Relaxed structures: CoCu2Al3

One point defect at a time was put into CoCu2Al3: Al vacancy (next to 9 Al and 3 Cu); Co-on-Al antisite (next to 9 Al and 3 Co); C interstitial. The perfect cell has 54 atoms. Its lattice was held, and the atoms relaxed.

CoCu2Al3 (P3m1), spin-polarized, relaxed in r2SCAN+rVV10:
{"group": "P3m1", "cell": {"a": 2.712, "c": 12.177}, "sites": [["Al", "1a", 0, 0, 0.5186], ["Al", "1b", "1/3", "2/3", 0.3245], ["Al", "1b", "1/3", "2/3", 0.8277], ["Co", "1c", "2/3", "1/3", 0.6723], ["Cu", "1a", 0, 0, 0.9968], ["Cu", "1c", "2/3", "1/3", 0.1601]]}

A neutral Al vacancy (next to 9 Al and 3 Cu) in CoCu2Al3 (P3m1), 54-atom cell, spin-polarized, relaxed in r2SCAN:
{"group": "R3m", "cell": {"a": 8.159, "c": 36.602}, "sites": [["Al", "3a", 0, 0, 0.0535], ["Al", "3a", 0, 0, 0.3867], ["Al", "3a", 0, 0, 0.5528], ["Al", "3a", 0, 0, 0.7201], ["Al", "3a", 0, 0, 0.8859], ["Al", "9b", 0.2216, 0.4432, 0.2836], ["Al", "9b", 0.2216, 0.4433, 0.9506], ["Al", "9b", 0.2217, 0.1108, 0.9505], ["Al", "18c", 0.0001, 0.3337, 0.387], ["Al", "18c", 0.0055, 0.3385, 0.886], ["Co", "9b", 0.1106, 0.5553, 0.6686], ["Co", "9b", 0.1108, 0.5554, 0.002], ["Co", "9b", 0.1111, 0.5555, 0.3348], ["Cu", "9b", 0.107, 0.5535, 0.4982], ["Cu", "9b", 0.1094, 0.2187, 0.1645], ["Cu", "9b", 0.1109, 0.2218, 0.4981], ["Cu", "9b", 0.2211, 0.1106, 0.4433], ["Cu", "9b", 0.2212, 0.1106, 0.11], ["Cu", "9b", 0.2219, 0.1109, 0.7769]]}

A neutral Al vacancy (next to 9 Al and 3 Cu) in CoCu2Al3 (P3m1), 54-atom cell, spin-polarized, relaxed in PBEsol:
{"group": "R3m", "cell": {"a": 8.16, "c": 36.387}, "sites": [["Al", "3a", 0, 0, 0.1142], ["Al", "3a", 0, 0, 0.2803], ["Al", "3a", 0, 0, 0.4474], ["Al", "3a", 0, 0, 0.6135], ["Al", "3a", 0, 0, 0.9469], ["Al", "9b", 0.11, 0.555, 0.0491], ["Al", "9b", 0.1106, 0.5553, 0.3822], ["Al", "9b", 0.1108, 0.2215, 0.049], ["Al", "18c", 0, 0.3337, 0.6133], ["Al", "18c", 0.0001, 0.3275, 0.7808], ["Co", "9b", 0.2216, 0.4433, 0.6647], ["Co", "9b", 0.2219, 0.4439, 0.3312], ["Co", "9b", 0.222, 0.4441, 0.9983], ["Cu", "9b", 0.1107, 0.2213, 0.8901], ["Cu", "9b", 0.1107, 0.2215, 0.5567], ["Cu", "9b", 0.1109, 0.2218, 0.2232], ["Cu", "9b", 0.2173, 0.1087, 0.8356], ["Cu", "9b", 0.2204, 0.4407, 0.8355], ["Cu", "9b", 0.2221, 0.1111, 0.5021]]}

A neutral Co-on-Al antisite (next to 9 Al and 3 Co) in CoCu2Al3 (P3m1), 54-atom cell, spin-polarized, relaxed in r2SCAN:
{"group": "R3m", "cell": {"a": 8.159, "c": 36.602}, "sites": [["Al", "3a", 0, 0, 0.5071], ["Al", "3a", 0, 0, 0.8386], ["Al", "9b", 0.1089, 0.2177, 0.1093], ["Al", "9b", 0.1092, 0.5546, 0.6081], ["Al", "9b", 0.1097, 0.5549, 0.1091], ["Al", "9b", 0.1097, 0.5549, 0.9437], ["Al", "9b", 0.1105, 0.5552, 0.276], ["Al", "9b", 0.1108, 0.2215, 0.7743], ["Al", "18c", 0.0007, 0.3231, 0.1731], ["Co", "3a", 0, 0, 0.1634], ["Co", "9b", 0.206, 0.103, 0.2243], ["Co", "9b", 0.2213, 0.4426, 0.5566], ["Co", "9b", 0.2219, 0.4439, 0.2246], ["Cu", "3a", 0, 0, 0.3332], ["Cu", "3a", 0, 0, 0.6656], ["Cu", "3a", 0, 0, 0.9983], ["Cu", "9b", 0.2207, 0.1103, 0.0536], ["Cu", "9b", 0.2218, 0.4436, 0.0544], ["Cu", "9b", 0.2219, 0.4439, 0.3863], ["Cu", "18c", 0.0011, 0.3311, 0.999]]}

A neutral Co-on-Al antisite (next to 9 Al and 3 Co) in CoCu2Al3 (P3m1), 54-atom cell, spin-polarized, relaxed in PBEsol:
{"group": "R3m", "cell": {"a": 8.16, "c": 36.387}, "sites": [["Al", "3a", 0, 0, 0.1607], ["Al", "3a", 0, 0, 0.492], ["Al", "9b", 0.2176, 0.1088, 0.8905], ["Al", "9b", 0.221, 0.442, 0.7261], ["Al", "9b", 0.2212, 0.1106, 0.2259], ["Al", "9b", 0.2214, 0.4429, 0.2242], ["Al", "9b", 0.2215, 0.443, 0.3898], ["Al", "9b", 0.2218, 0.4437, 0.0578], ["Al", "18c", 0.0107, 0.344, 0.4927], ["Co", "3a", 0, 0, 0.8359], ["Co", "9b", 0.1014, 0.2029, 0.7755], ["Co", "9b", 0.1084, 0.5542, 0.1086], ["Co", "9b", 0.1098, 0.5549, 0.7767], ["Cu", "3a", 0, 0, 0.0018], ["Cu", "3a", 0, 0, 0.3347], ["Cu", "3a", 0, 0, 0.667], ["Cu", "9b", 0.1101, 0.5551, 0.2792], ["Cu", "9b", 0.1101, 0.2203, 0.9465], ["Cu", "9b", 0.1101, 0.5551, 0.9475], ["Cu", "18c", 0.0046, 0.3365, 0.6679]]}

A neutral C interstitial in CoCu2Al3 (P3m1), 54-atom cell, spin-polarized, relaxed in r2SCAN:
{"group": "R3m", "cell": {"a": 8.159, "c": 36.602}, "sites": [["Al", "3a", 0, 0, 0.1675], ["Al", "3a", 0, 0, 0.5038], ["Al", "3a", 0, 0, 0.8364], ["Al", "9b", 0.0989, 0.5494, 0.9434], ["Al", "9b", 0.1095, 0.2189, 0.9394], ["Al", "9b", 0.1101, 0.5551, 0.273], ["Al", "9b", 0.1108, 0.5554, 0.7719], ["Al", "9b", 0.1109, 0.2218, 0.4387], ["Al", "9b", 0.111, 0.222, 0.7719], ["Al", "18c", 0.0003, 0.3325, 0.5028], ["C", "3a", 0, 0, 0.2472], ["Co", "9b", 0.2205, 0.1103, 0.2202], ["Co", "9b", 0.2214, 0.4427, 0.2216], ["Co", "9b", 0.2214, 0.4428, 0.554], ["Cu", "3a", 0, 0, 0.3317], ["Cu", "3a", 0, 0, 0.6626], ["Cu", "3a", 0, 0, 0.9964], ["Cu", "9b", 0.221, 0.442, 0.0512], ["Cu", "9b", 0.2221, 0.4443, 0.7176], ["Cu", "9b", 0.2221, 0.1111, 0.7172], ["Cu", "18c", 0.0009, 0.3297, 0.9964]]}

A neutral C interstitial in CoCu2Al3 (P3m1), 54-atom cell, spin-polarized, relaxed in PBEsol:
{"group": "R3m", "cell": {"a": 8.16, "c": 36.387}, "sites": [["Al", "3a", 0, 0, 0.1629], ["Al", "3a", 0, 0, 0.4963], ["Al", "3a", 0, 0, 0.8311], ["Al", "9b", 0.216, 0.432, 0.3908], ["Al", "9b", 0.2187, 0.1094, 0.0605], ["Al", "9b", 0.2216, 0.4433, 0.0607], ["Al", "9b", 0.2218, 0.1109, 0.5615], ["Al", "9b", 0.2219, 0.111, 0.228], ["Al", "9b", 0.2221, 0.4443, 0.5613], ["Al", "18c", 0.0021, 0.3345, 0.1632], ["C", "3a", 0, 0, 0.755], ["Co", "9b", 0.1065, 0.5532, 0.4459], ["Co", "9b", 0.1095, 0.2191, 0.4452], ["Co", "9b", 0.111, 0.5555, 0.779], ["Cu", "3a", 0, 0, 0.0035], ["Cu", "3a", 0, 0, 0.3374], ["Cu", "3a", 0, 0, 0.6689], ["Cu", "9b", 0.1088, 0.5544, 0.2825], ["Cu", "9b", 0.1108, 0.5554, 0.6159], ["Cu", "9b", 0.1111, 0.2222, 0.2829], ["Cu", "18c", 0.0031, 0.3361, 0.6704]]}

A neutral C interstitial in CoCu2Al3 (P3m1), 54-atom cell, spin-polarized, relaxed in r2SCAN+rVV10:
{"group": "R3m", "cell": {"a": 8.136, "c": 36.531}, "sites": [["Al", "3a", 0, 0, 0.1637], ["Al", "3a", 0, 0, 0.4963], ["Al", "3a", 0, 0, 0.8325], ["Al", "9b", 0.2161, 0.4321, 0.3898], ["Al", "9b", 0.219, 0.1095, 0.0605], ["Al", "9b", 0.2217, 0.4434, 0.0602], ["Al", "9b", 0.2218, 0.1109, 0.5614], ["Al", "9b", 0.222, 0.111, 0.2281], ["Al", "9b", 0.2221, 0.4441, 0.5615], ["Al", "18c", 0.0012, 0.3342, 0.1639], ["C", "3a", 0, 0, 0.7529], ["Co", "9b", 0.1096, 0.5548, 0.1117], ["Co", "9b", 0.1098, 0.5549, 0.7793], ["Co", "9b", 0.1106, 0.2211, 0.7797], ["Cu", "3a", 0, 0, 0.0035], ["Cu", "3a", 0, 0, 0.3374], ["Cu", "3a", 0, 0, 0.6683], ["Cu", "9b", 0.1087, 0.5544, 0.2822], ["Cu", "9b", 0.111, 0.5555, 0.6158], ["Cu", "9b", 0.1111, 0.2222, 0.2829], ["Cu", "18c", 0.0045, 0.337, 0.6702]]}
